Trigonal ScGaSi2 from first principles

This crystal was derived from YAlSi2 (P-3m1) by replacing Y by Sc, then replacing Al by Ga.

How was it computed?
Our DFT code relaxed the cell in r2SCAN, with our DFT code's soft PAW datasets, plane waves to 500 eV, Gaussian smearing of 0.1 eV. A copy was also relaxed with PBEsol (our DFT code), the machine-learned potential SevenNet-l3i5 and N12 (VASP).

Computing times, on virtual CPUs of a shared AMD EPYC server
Method | k-points | One run
r2SCAN (our DFT code) | 11×11×4 | 43 s on 1 CPU
PBEsol (our DFT code) | 11×11×4 | 28 s on 1 CPU
N12 (VASP) | 11×11×4 | not given
r2SCAN+SOC (our DFT code) | 11×11×4 | 89 s on 1 CPU
HSE06 (our DFT code) | 9×9×3 | 43 s on 4 CPUs
SevenNet-l3i5 | n/a | under 1 s on 1 CPU
One run is the wall time to compute the 8-atom cell from scratch, at fixed geometry with those k-points, plus any analysis of its bands, orbitals and charges, which differs between methods.

N12 is a nonseparable gradient functional of the Minnesota family, fitted to molecules and solids. The density of states is a broadened average over interpolated bands, and can be 20% or more from the value at the Fermi level itself.

Where are the atoms?
The crystal is trigonal (P-3m1). Its primitive cell in extended XYZ format, in Å:
8
Lattice="4.1225 0 0 -2.0613 3.5702 0 0 0 9.6363" pbc="T T T"
Ga 0 2.38 3.752
Ga 2.061 1.19 5.885
Si 0 2.38 0.03
Si 2.061 1.19 9.607
Si 0 2.38 6.285
Si 2.061 1.19 3.352
Sc 0 0 1.678
Sc 0 0 7.958

What does the calculation predict?
Property | Method and value
Formation energy (eV/atom) | r2SCAN gives −0.305, PBEsol gives −0.351, SevenNet-l3i5 gives −0.326, N12 gives −0.440
Volume per atom (Å³) | r2SCAN gives 17.73, PBEsol gives 17.34, SevenNet-l3i5 gives 18.41, N12 gives 16.62
Bulk modulus (GPa) | SevenNet-l3i5 gives 83
Density of states at E_F (states/eV per atom) | r2SCAN gives 0.28, PBEsol gives 0.31, N12 gives 0.30
Highest phonon at Γ (cm⁻¹) | PBEsol gives 391, SevenNet-l3i5 gives 348

It has no band gap in r2SCAN, and the states at the Fermi level are mainly Sc d and Si p. It has none in HSE06 either.

What is known of its stability?
At 0 K, PBEsol finds no imaginary vibration at the zone centre.